Relaxed structures: Hf3ZrC2N2

One point defect at a time was put into Hf3ZrC2N2: N vacancy (next to 6 Hf); Hf vacancy (site 2 of 3); Hf vacancy (site 3 of 3). The perfect cell has 32 atoms. Its lattice was held, and the atoms relaxed.

Hf3ZrC2N2 (Pmm2), relaxed in r2SCAN (VASP):
{"group": "Pmm2", "cell": {"a": 3.25, "b": 4.58, "c": 6.522}, "sites": [["C", "1a", 0, 0, 0.0088], ["C", "1d", 0.5, 0.5, 0.7457], ["Hf", "1b", 0, 0.5, 0.5054], ["Hf", "1b", 0, 0.5, 0.9961], ["Hf", "1c", 0.5, 0, 0.2451], ["N", "1a", 0, 0, 0.4906], ["N", "1d", 0.5, 0.5, 0.2547], ["Zr", "1c", 0.5, 0, 0.7537]]}

Hf3ZrC2N2 (Pmm2), relaxed in PBEsol (VASP):
{"group": "Pmm2", "cell": {"a": 3.232, "b": 4.554, "c": 6.478}, "sites": [["C", "1b", 0, 0.5, 0.0075], ["C", "1c", 0.5, 0, 0.7464], ["Hf", "1a", 0, 0, 0.5043], ["Hf", "1a", 0, 0, 0.9971], ["Hf", "1d", 0.5, 0.5, 0.2462], ["N", "1b", 0, 0.5, 0.4919], ["N", "1c", 0.5, 0, 0.2539], ["Zr", "1d", 0.5, 0.5, 0.7527]]}

A neutral N vacancy (next to 6 Hf) in Hf3ZrC2N2 (Pmm2), 32-atom cell, relaxed in r2SCAN (VASP):
{"group": "Fmm2", "cell": {"a": 9.159, "b": 12.999, "c": 13.044}, "sites": [["C", "4a", 0, 0, 0.2527], ["C", "4a", 0, 0, 0.7519], ["C", "8c", 0, 0.2499, 0.7517], ["C", "16e", 0.2492, 0.1247, 0.6204], ["Hf", "8b", 0.25, 0.25, 0.0026], ["Hf", "8c", 0, 0.1249, 0.8727], ["Hf", "8c", 0, 0.125, 0.127], ["Hf", "8c", 0, 0.1283, 0.3699], ["Hf", "8c", 0, 0.1288, 0.6299], ["Hf", "8d", 0.2401, 0, 0.001], ["N", "4a", 0, 0, 0.9986], ["N", "8c", 0, 0.2495, 0.4978], ["N", "16e", 0.2499, 0.1254, 0.3794], ["Zr", "8b", 0.25, 0.25, 0.2491], ["Zr", "8d", 0.2496, 0, 0.2479]]}

A neutral N vacancy (next to 6 Hf) in Hf3ZrC2N2 (Pmm2), 32-atom cell, relaxed in PBEsol (VASP):
{"group": "Fmm2", "cell": {"a": 9.108, "b": 12.928, "c": 12.956}, "sites": [["C", "4a", 0, 0, 0.2526], ["C", "4a", 0, 0, 0.7513], ["C", "8c", 0, 0.2499, 0.7514], ["C", "16e", 0.2491, 0.1246, 0.621], ["Hf", "8b", 0.25, 0.25, 0.002], ["Hf", "8c", 0, 0.1248, 0.8734], ["Hf", "8c", 0, 0.125, 0.1264], ["Hf", "8c", 0, 0.1284, 0.3703], ["Hf", "8c", 0, 0.1288, 0.6295], ["Hf", "8d", 0.2401, 0, 0.0007], ["N", "4a", 0, 0, 0.9989], ["N", "8c", 0, 0.2493, 0.4982], ["N", "16e", 0.2494, 0.1253, 0.3789], ["Zr", "8b", 0.25, 0.25, 0.2495], ["Zr", "8d", 0.2498, 0, 0.2484]]}

A neutral Hf vacancy (site 2 of 3) in Hf3ZrC2N2 (Pmm2), 32-atom cell, relaxed in r2SCAN (VASP):
{"group": "Fmm2", "cell": {"a": 9.159, "b": 12.999, "c": 13.044}, "sites": [["C", "8b", 0.25, 0.25, 0.0027], ["C", "8c", 0, 0.1252, 0.8718], ["C", "8c", 0, 0.1301, 0.376], ["C", "8d", 0.2499, 0, 0.0016], ["Hf", "4a", 0, 0, 0.7511], ["Hf", "8c", 0, 0.2462, 0.2525], ["Hf", "16e", 0.2441, 0.1228, 0.1257], ["Hf", "16e", 0.2465, 0.1227, 0.3739], ["N", "8b", 0.25, 0.25, 0.2483], ["N", "8c", 0, 0.1247, 0.6292], ["N", "8c", 0, 0.1322, 0.1226], ["N", "8d", 0.2363, 0, 0.7472], ["Zr", "4a", 0, 0, 0.0016], ["Zr", "4a", 0, 0, 0.4953], ["Zr", "8c", 0, 0.2492, 0.4991]]}

A neutral Hf vacancy (site 2 of 3) in Hf3ZrC2N2 (Pmm2), 32-atom cell, relaxed in PBEsol (VASP):
{"group": "Fmm2", "cell": {"a": 9.108, "b": 12.928, "c": 12.956}, "sites": [["C", "8b", 0.25, 0.25, 0.0024], ["C", "8c", 0, 0.1252, 0.8723], ["C", "8c", 0, 0.1294, 0.3759], ["C", "8d", 0.2499, 0, 0.0013], ["Hf", "4a", 0, 0, 0.751], ["Hf", "8c", 0, 0.2465, 0.2518], ["Hf", "16e", 0.2445, 0.123, 0.1259], ["Hf", "16e", 0.2468, 0.1228, 0.3737], ["N", "8b", 0.25, 0.25, 0.2485], ["N", "8c", 0, 0.1246, 0.6288], ["N", "8c", 0, 0.1316, 0.1225], ["N", "8d", 0.2375, 0, 0.7477], ["Zr", "4a", 0, 0, 0.0021], ["Zr", "4a", 0, 0, 0.4963], ["Zr", "8c", 0, 0.2491, 0.4991]]}

A neutral Hf vacancy (site 3 of 3) in Hf3ZrC2N2 (Pmm2), 32-atom cell, relaxed in r2SCAN (VASP):
{"group": "Fmm2", "cell": {"a": 9.159, "b": 12.999, "c": 13.044}, "sites": [["C", "8b", 0.25, 0.25, 0.4958], ["C", "8c", 0, 0.125, 0.6266], ["C", "8c", 0, 0.1304, 0.1215], ["C", "8d", 0.2498, 0, 0.4965], ["Hf", "4a", 0, 0, 0.0041], ["Hf", "4a", 0, 0, 0.4985], ["Hf", "4a", 0, 0, 0.7489], ["Hf", "8c", 0, 0.2461, 0.2471], ["Hf", "8c", 0, 0.2495, 0.0001], ["Hf", "16e", 0.2443, 0.1228, 0.3745], ["N", "8b", 0.25, 0.25, 0.2538], ["N", "8c", 0, 0.1249, 0.8729], ["N", "8c", 0, 0.1323, 0.3798], ["N", "8d", 0.235, 0, 0.7555], ["Zr", "16e", 0.2461, 0.1229, 0.1259]]}

A neutral Hf vacancy (site 3 of 3) in Hf3ZrC2N2 (Pmm2), 32-atom cell, relaxed in PBEsol (VASP):
{"group": "Fmm2", "cell": {"a": 9.108, "b": 12.928, "c": 12.956}, "sites": [["C", "8b", 0.25, 0.25, 0.4963], ["C", "8c", 0, 0.125, 0.6263], ["C", "8c", 0, 0.1297, 0.1219], ["C", "8d", 0.2499, 0, 0.497], ["Hf", "4a", 0, 0, 0.0032], ["Hf", "4a", 0, 0, 0.4978], ["Hf", "4a", 0, 0, 0.749], ["Hf", "8c", 0, 0.2464, 0.2479], ["Hf", "8c", 0, 0.2494, 0.0003], ["Hf", "16e", 0.2447, 0.123, 0.3742], ["N", "8b", 0.25, 0.25, 0.2533], ["N", "8c", 0, 0.1248, 0.8731], ["N", "8c", 0, 0.1317, 0.3796], ["N", "8d", 0.2363, 0, 0.7547], ["Zr", "16e", 0.2466, 0.123, 0.1261]]}
